Relaxed structures: Pt2Ge

Hydrostatic pressure was applied to Pt2Ge. The atoms and the lattice relaxed at each pressure.

Pt2Ge (P63/mmc), at 1.5 GPa, relaxed in PBEsol (Quantum ESPRESSO):
{"group": "P6_3/mmc", "cell": {"a": 4.193, "c": 5.959}, "sites": [["Ge", "2c", "1/3", "2/3", 0.25], ["Pt", "2a", 0, 0, 0], ["Pt", "2d", "1/3", "2/3", 0.75]]}

Pt2Ge (P63/mmc), at 3 GPa, relaxed in PBEsol (Quantum ESPRESSO):
{"group": "P6_3/mmc", "cell": {"a": 4.193, "c": 5.912}, "sites": [["Ge", "2c", "1/3", "2/3", 0.25], ["Pt", "2a", 0, 0, 0], ["Pt", "2d", "1/3", "2/3", 0.75]]}

Pt2Ge (P63/mmc), at 4.5 GPa, relaxed in PBEsol (Quantum ESPRESSO):
{"group": "P6_3/mmc", "cell": {"a": 4.196, "c": 5.859}, "sites": [["Ge", "2c", "1/3", "2/3", 0.25], ["Pt", "2a", 0, 0, 0], ["Pt", "2d", "1/3", "2/3", 0.75]]}

Pt2Ge (P63/mmc), at 6 GPa, relaxed in PBEsol (Quantum ESPRESSO):
{"group": "P6_3/mmc", "cell": {"a": 4.199, "c": 5.804}, "sites": [["Ge", "2c", "1/3", "2/3", 0.25], ["Pt", "2a", 0, 0, 0], ["Pt", "2d", "1/3", "2/3", 0.75]]}
